Relaxed structures: SnGe

In SnGe, every Sn atom was replaced by Ga, Pd or Pt. Each began in the structure of SnGe, and the atoms and the lattice relaxed within its symmetry.

SnGe (P4/nmm), relaxed in PBEsol (our DFT code):
{"group": "P4/nmm", "origin": 2, "cell": {"a": 3.363, "c": 7.903}, "sites": [["Ge", "2c", 0.25, 0.25, 0.4065], ["Sn", "2c", 0.25, 0.25, 0.8485]]}

SnGe (P4/nmm), relaxed in BLYP (VASP):
{"group": "P4/nmm", "origin": 2, "cell": {"a": 3.525, "c": 8.425}, "sites": [["Ge", "2c", 0.25, 0.25, 0.4082], ["Sn", "2c", 0.25, 0.25, 0.8482]]}

SnGe (P4/nmm), relaxed in optB88-vdW (CP2K):
{"group": "P4/nmm", "origin": 2, "cell": {"a": 3.497, "c": 8.309}, "sites": [["Ge", "2c", 0.25, 0.25, 0.4066], ["Sn", "2c", 0.25, 0.25, 0.8483]]}

GaGe (P4/nmm), unstable to distortion according to a learned potential, relaxed in PBEsol (our DFT code):
{"group": "P4/nmm", "origin": 2, "cell": {"a": 3.492, "c": 5.968}, "sites": [["Ga", "2c", 0.25, 0.25, 0.8787], ["Ge", "2c", 0.25, 0.25, 0.3833]]}

PdGe (P4/nmm), relaxed in PBEsol (our DFT code):
{"group": "P4/nmm", "origin": 2, "cell": {"a": 3.443, "c": 5.177}, "sites": [["Ge", "2c", 0.25, 0.25, 0.3351], ["Pd", "2c", 0.25, 0.25, 0.8405]]}

PdGe (P4/nmm), relaxed in BLYP (VASP):
{"group": "P4/nmm", "origin": 2, "cell": {"a": 3.616, "c": 5.362}, "sites": [["Ge", "2c", 0.25, 0.25, 0.326], ["Pd", "2c", 0.25, 0.25, 0.8334]]}

PdGe (P4/nmm), relaxed in optB88-vdW (CP2K):
{"group": "P4/nmm", "origin": 2, "cell": {"a": 3.546, "c": 5.317}, "sites": [["Ge", "2c", 0.25, 0.25, 0.3296], ["Pd", "2c", 0.25, 0.25, 0.8386]]}

PtGe (P4/nmm), relaxed in PBEsol (our DFT code):
{"group": "P4/nmm", "origin": 2, "cell": {"a": 3.517, "c": 5.085}, "sites": [["Ge", "2c", 0.25, 0.25, 0.3287], ["Pt", "2c", 0.25, 0.25, 0.8298]]}

PtGe (P4/nmm), relaxed in BLYP (VASP):
{"group": "P4/nmm", "origin": 2, "cell": {"a": 3.745, "c": 5.174}, "sites": [["Ge", "2c", 0.25, 0.25, 0.3143], ["Pt", "2c", 0.25, 0.25, 0.8124]]}

PtGe (P4/nmm), relaxed in TM (VASP):
{"group": "P4/nmm", "origin": 2, "cell": {"a": 3.491, "c": 5.107}, "sites": [["Ge", "2c", 0.25, 0.25, 0.3309], ["Pt", "2c", 0.25, 0.25, 0.8319]]}

PtGe (P4/nmm), relaxed in optB88-vdW (CP2K):
{"group": "P4/nmm", "origin": 2, "cell": {"a": 3.62, "c": 5.174}, "sites": [["Ge", "2c", 0.25, 0.25, 0.3226], ["Pt", "2c", 0.25, 0.25, 0.8251]]}

GaGe (P4/nmm), held on the lattice of SnGe, relaxed in PBEsol (our DFT code):
{"group": "P4/nmm", "origin": 2, "cell": {"a": 3.36, "c": 7.918}, "sites": [["Ga", "2c", 0.25, 0.25, 0.8632], ["Ge", "2c", 0.25, 0.25, 0.3859]]}

GaGe (P4/nmm), held on the lattice of SnGe, relaxed in BLYP (VASP):
{"group": "P4/nmm", "origin": 2, "cell": {"a": 3.528, "c": 8.415}, "sites": [["Ga", "2c", 0.25, 0.25, 0.7916], ["Ge", "2c", 0.25, 0.25, 0.4184]]}

GaGe (P4/nmm), held on the lattice of SnGe, relaxed in optB88-vdW (CP2K):
{"group": "P4/nmm", "origin": 2, "cell": {"a": 3.496, "c": 8.315}, "sites": [["Ga", "2c", 0.25, 0.25, 0.8603], ["Ge", "2c", 0.25, 0.25, 0.3929]]}
